Relaxed structures: Y3As2Bi

Biaxial strain was applied to Y3As2Bi in the (0001) plane. Positive strain is tensile. Indices refer to the conventional cell of the ordered crystal (P-3m1). On the cubic axes of the simpler crystal in which As and Bi aren't told apart, (0001) is of the type {111}. The atoms and the rest of the lattice relaxed, so that the only stress is the imposed one.

Y3As2Bi (P-3m1), relaxed in r2SCAN+D3(BJ)-ATM (our DFT code):
{"group": "P-3m1", "cell": {"a": 4.189, "c": 10.447}, "sites": [["As", "2d", "1/3", "2/3", 0.8415], ["Bi", "1b", 0, 0, 0.5], ["Y", "1a", 0, 0, 0], ["Y", "2d", "1/3", "2/3", 0.3127]]}

Y3As2Bi (P-3m1), relaxed in OFR2 (VASP):
{"group": "P-3m1", "cell": {"a": 4.16, "c": 10.397}, "sites": [["As", "2d", "1/3", "2/3", 0.8416], ["Bi", "1b", 0, 0, 0.5], ["Y", "1a", 0, 0, 0], ["Y", "2d", "1/3", "2/3", 0.3123]]}

Y3As2Bi (P-3m1), relaxed in HSE06 (our DFT code):
{"group": "P-3m1", "cell": {"a": 4.198, "c": 10.462}, "sites": [["As", "2d", "1/3", "2/3", 0.8414], ["Bi", "1b", 0, 0, 0.5], ["Y", "1a", 0, 0, 0], ["Y", "2d", "1/3", "2/3", 0.3129]]}

Y3As2Bi (P-3m1), -1.6% biaxial strain in the (0001) plane, relaxed in r2SCAN (our DFT code):
{"group": "P-3m1", "cell": {"a": 4.14, "c": 10.625}, "sites": [["As", "2d", "1/3", "2/3", 0.8417], ["Bi", "1b", 0, 0, 0.5], ["Y", "1a", 0, 0, 0], ["Y", "2d", "1/3", "2/3", 0.3119]]}

Y3As2Bi (P-3m1), -1.6% biaxial strain in the (0001) plane, relaxed in PBEsol (our DFT code):
{"group": "P-3m1", "cell": {"a": 4.071, "c": 10.586}, "sites": [["As", "2d", "1/3", "2/3", 0.8425], ["Bi", "1b", 0, 0, 0.5], ["Y", "1a", 0, 0, 0], ["Y", "2d", "1/3", "2/3", 0.3085]]}

Y3As2Bi (P-3m1), -1.6% biaxial strain in the (0001) plane, relaxed in r2SCAN+D3(BJ)-ATM (our DFT code):
{"group": "P-3m1", "cell": {"a": 4.123, "c": 10.588}, "sites": [["As", "2d", "1/3", "2/3", 0.8417], ["Bi", "1b", 0, 0, 0.5], ["Y", "1a", 0, 0, 0], ["Y", "2d", "1/3", "2/3", 0.3118]]}

Y3As2Bi (P-3m1), -1.6% biaxial strain in the (0001) plane, relaxed in OFR2 (VASP):
{"group": "P-3m1", "cell": {"a": 4.094, "c": 10.547}, "sites": [["As", "2d", "1/3", "2/3", 0.8419], ["Bi", "1b", 0, 0, 0.5], ["Y", "1a", 0, 0, 0], ["Y", "2d", "1/3", "2/3", 0.3112]]}

Y3As2Bi (P-3m1), -1.6% biaxial strain in the (0001) plane, relaxed in HSE06 (our DFT code):
{"group": "P-3m1", "cell": {"a": 4.131, "c": 10.616}, "sites": [["As", "2d", "1/3", "2/3", 0.8417], ["Bi", "1b", 0, 0, 0.5], ["Y", "1a", 0, 0, 0], ["Y", "2d", "1/3", "2/3", 0.3112]]}

Y3As2Bi (P-3m1), -0.8% biaxial strain in the (0001) plane, relaxed in r2SCAN (our DFT code):
{"group": "P-3m1", "cell": {"a": 4.174, "c": 10.554}, "sites": [["As", "2d", "1/3", "2/3", 0.8416], ["Bi", "1b", 0, 0, 0.5], ["Y", "1a", 0, 0, 0], ["Y", "2d", "1/3", "2/3", 0.3124]]}

Y3As2Bi (P-3m1), -0.8% biaxial strain in the (0001) plane, relaxed in PBEsol (our DFT code):
{"group": "P-3m1", "cell": {"a": 4.104, "c": 10.504}, "sites": [["As", "2d", "1/3", "2/3", 0.8423], ["Bi", "1b", 0, 0, 0.5], ["Y", "1a", 0, 0, 0], ["Y", "2d", "1/3", "2/3", 0.3093]]}

Y3As2Bi (P-3m1), -0.8% biaxial strain in the (0001) plane, relaxed in r2SCAN+D3(BJ)-ATM (our DFT code):
{"group": "P-3m1", "cell": {"a": 4.156, "c": 10.516}, "sites": [["As", "2d", "1/3", "2/3", 0.8416], ["Bi", "1b", 0, 0, 0.5], ["Y", "1a", 0, 0, 0], ["Y", "2d", "1/3", "2/3", 0.3123]]}

Y3As2Bi (P-3m1), -0.8% biaxial strain in the (0001) plane, relaxed in OFR2 (VASP):
{"group": "P-3m1", "cell": {"a": 4.127, "c": 10.469}, "sites": [["As", "2d", "1/3", "2/3", 0.8417], ["Bi", "1b", 0, 0, 0.5], ["Y", "1a", 0, 0, 0], ["Y", "2d", "1/3", "2/3", 0.3118]]}

Y3As2Bi (P-3m1), -0.8% biaxial strain in the (0001) plane, relaxed in HSE06 (our DFT code):
{"group": "P-3m1", "cell": {"a": 4.164, "c": 10.54}, "sites": [["As", "2d", "1/3", "2/3", 0.8416], ["Bi", "1b", 0, 0, 0.5], ["Y", "1a", 0, 0, 0], ["Y", "2d", "1/3", "2/3", 0.3121]]}

Y3As2Bi (P-3m1), +0.8% biaxial strain in the (0001) plane, relaxed in r2SCAN (our DFT code):
{"group": "P-3m1", "cell": {"a": 4.241, "c": 10.422}, "sites": [["As", "2d", "1/3", "2/3", 0.8414], ["Bi", "1b", 0, 0, 0.5], ["Y", "1a", 0, 0, 0], ["Y", "2d", "1/3", "2/3", 0.3131]]}

Y3As2Bi (P-3m1), +0.8% biaxial strain in the (0001) plane, relaxed in PBEsol (our DFT code):
{"group": "P-3m1", "cell": {"a": 4.17, "c": 10.341}, "sites": [["As", "2d", "1/3", "2/3", 0.8419], ["Bi", "1b", 0, 0, 0.5], ["Y", "1a", 0, 0, 0], ["Y", "2d", "1/3", "2/3", 0.3105]]}

Y3As2Bi (P-3m1), +0.8% biaxial strain in the (0001) plane, relaxed in r2SCAN+D3(BJ)-ATM (our DFT code):
{"group": "P-3m1", "cell": {"a": 4.223, "c": 10.379}, "sites": [["As", "2d", "1/3", "2/3", 0.8414], ["Bi", "1b", 0, 0, 0.5], ["Y", "1a", 0, 0, 0], ["Y", "2d", "1/3", "2/3", 0.313]]}

Y3As2Bi (P-3m1), +0.8% biaxial strain in the (0001) plane, relaxed in OFR2 (VASP):
{"group": "P-3m1", "cell": {"a": 4.194, "c": 10.324}, "sites": [["As", "2d", "1/3", "2/3", 0.8415], ["Bi", "1b", 0, 0, 0.5], ["Y", "1a", 0, 0, 0], ["Y", "2d", "1/3", "2/3", 0.3127]]}

Y3As2Bi (P-3m1), +0.8% biaxial strain in the (0001) plane, relaxed in HSE06 (our DFT code):
{"group": "P-3m1", "cell": {"a": 4.232, "c": 10.392}, "sites": [["As", "2d", "1/3", "2/3", 0.8413], ["Bi", "1b", 0, 0, 0.5], ["Y", "1a", 0, 0, 0], ["Y", "2d", "1/3", "2/3", 0.3135]]}

Y3As2Bi (P-3m1), +1.6% biaxial strain in the (0001) plane, relaxed in r2SCAN (our DFT code):
{"group": "P-3m1", "cell": {"a": 4.275, "c": 10.354}, "sites": [["As", "2d", "1/3", "2/3", 0.8413], ["Bi", "1b", 0, 0, 0.5], ["Y", "1a", 0, 0, 0], ["Y", "2d", "1/3", "2/3", 0.3134]]}

Y3As2Bi (P-3m1), +1.6% biaxial strain in the (0001) plane, relaxed in PBEsol (our DFT code):
{"group": "P-3m1", "cell": {"a": 4.203, "c": 10.259}, "sites": [["As", "2d", "1/3", "2/3", 0.8418], ["Bi", "1b", 0, 0, 0.5], ["Y", "1a", 0, 0, 0], ["Y", "2d", "1/3", "2/3", 0.3111]]}

Y3As2Bi (P-3m1), +1.6% biaxial strain in the (0001) plane, relaxed in r2SCAN+D3(BJ)-ATM (our DFT code):
{"group": "P-3m1", "cell": {"a": 4.257, "c": 10.311}, "sites": [["As", "2d", "1/3", "2/3", 0.8413], ["Bi", "1b", 0, 0, 0.5], ["Y", "1a", 0, 0, 0], ["Y", "2d", "1/3", "2/3", 0.3133]]}

Y3As2Bi (P-3m1), +1.6% biaxial strain in the (0001) plane, relaxed in OFR2 (VASP):
{"group": "P-3m1", "cell": {"a": 4.227, "c": 10.253}, "sites": [["As", "2d", "1/3", "2/3", 0.8414], ["Bi", "1b", 0, 0, 0.5], ["Y", "1a", 0, 0, 0], ["Y", "2d", "1/3", "2/3", 0.3129]]}

Y3As2Bi (P-3m1), +1.6% biaxial strain in the (0001) plane, relaxed in HSE06 (our DFT code):
{"group": "P-3m1", "cell": {"a": 4.265, "c": 10.324}, "sites": [["As", "2d", "1/3", "2/3", 0.8412], ["Bi", "1b", 0, 0, 0.5], ["Y", "1a", 0, 0, 0], ["Y", "2d", "1/3", "2/3", 0.314]]}

Y3As2Bi (P-3m1), +1.6% biaxial strain in the (0001) plane, other dimensions held, relaxed in r2SCAN (our DFT code):
{"group": "P-3m1", "cell": {"a": 4.275, "c": 10.486}, "sites": [["As", "2d", "1/3", "2/3", 0.8414], ["Bi", "1b", 0, 0, 0.5], ["Y", "1a", 0, 0, 0], ["Y", "2d", "1/3", "2/3", 0.3132]]}

Y3As2Bi (P-3m1), +1.6% biaxial strain in the (0001) plane, other dimensions held, relaxed in PBEsol (our DFT code):
{"group": "P-3m1", "cell": {"a": 4.203, "c": 10.423}, "sites": [["As", "2d", "1/3", "2/3", 0.8419], ["Bi", "1b", 0, 0, 0.5], ["Y", "1a", 0, 0, 0], ["Y", "2d", "1/3", "2/3", 0.3105]]}

Y3As2Bi (P-3m1), +1.6% biaxial strain in the (0001) plane, other dimensions held, relaxed in r2SCAN+D3(BJ)-ATM (our DFT code):
{"group": "P-3m1", "cell": {"a": 4.257, "c": 10.446}, "sites": [["As", "2d", "1/3", "2/3", 0.8414], ["Bi", "1b", 0, 0, 0.5], ["Y", "1a", 0, 0, 0], ["Y", "2d", "1/3", "2/3", 0.3131]]}

Y3As2Bi (P-3m1), +1.6% biaxial strain in the (0001) plane, other dimensions held, relaxed in OFR2 (VASP):
{"group": "P-3m1", "cell": {"a": 4.227, "c": 10.394}, "sites": [["As", "2d", "1/3", "2/3", 0.8415], ["Bi", "1b", 0, 0, 0.5], ["Y", "1a", 0, 0, 0], ["Y", "2d", "1/3", "2/3", 0.3127]]}

Y3As2Bi (P-3m1), +1.6% biaxial strain in the (0001) plane, other dimensions held, relaxed in HSE06 (our DFT code):
{"group": "P-3m1", "cell": {"a": 4.265, "c": 10.462}, "sites": [["As", "2d", "1/3", "2/3", 0.8413], ["Bi", "1b", 0, 0, 0.5], ["Y", "1a", 0, 0, 0], ["Y", "2d", "1/3", "2/3", 0.3138]]}
